Relaxed structures: Zn2Sn2Se3Te3

Sheets with different numbers of (100) layers were taken from layered Zn2Sn2Se3Te3, stacked as in the bulk. Indices refer to the conventional cell of the ordered crystal (Cm). Each sheet stands free in vacuum, and its atoms and in-plane lattice relaxed.

Zn2Sn2Se3Te3 (Cm), relaxed in PBE+D3(BJ) (VASP):
{"group": "Cm", "cell": {"a": 14.703, "b": 3.962, "c": 9.803, "beta": 97.69}, "sites": [["Se", "2a", 0.1339, 0.5, 0.0658], ["Se", "2a", 0.1848, 0, 0.3503], ["Se", "2a", 0.3345, 0.5, 0.6625], ["Sn", "2a", 0.1613, 0.5, 0.5435], ["Sn", "2a", 0.3618, 0, 0.4619], ["Te", "2a", 0.0659, 0, 0.6878], ["Te", "2a", 0.3549, 0, 0.9255], ["Te", "2a", 0.4349, 0.5, 0.2863], ["Zn", "2a", 0.168, 0, 0.9326], ["Zn", "2a", 0.2999, 0.5, 0.0838]]}

A sheet of Zn2Sn2Se3Te3 (Cm), 1 layer, relaxed in PBE+D3(BJ) (VASP):
10
Lattice="9.9685 0 0 0 3.9589 0 0 0 18.2389" pbc="T T F"
Te 6.568 0 6.462
Se 0.161 1.979 7.558
Sn 4.933 1.979 7.783
Se 2.925 0 7.963
Zn 8.718 0 8.006
Zn 9.854 1.979 9.964
Se 5.582 1.979 10.382
Sn 3.532 0 10.564
Te 8.173 0 10.694
Te 1.775 1.979 11.762

A sheet of Zn2Sn2Se3Te3 (Cm), 2 layers, relaxed in PBE+D3(BJ) (VASP):
20
Lattice="9.9066 0 0 0 3.9512 0 0 0 25.5637" pbc="T T F"
Te 6.087 0 6.462
Sn 4.418 1.976 7.729
Se 9.54 1.976 7.781
Se 2.419 0 7.97
Zn 8.115 0 8.201
Zn 9.332 1.976 10.197
Se 5.109 1.976 10.285
Sn 3.09 0 10.569
Te 7.666 0 10.908
Te 1.417 1.976 11.893
Te 5.36 1.976 13.692
Se 9.024 0 14.604
Zn 7.631 1.976 15.06
Sn 3.808 0 15.153
Se 1.83 1.976 15.445
Zn 8.858 0 17.026
Se 4.543 0 17.743
Te 7.15 1.976 17.76
Sn 2.495 1.976 18.008
Te 0.627 0 19.039
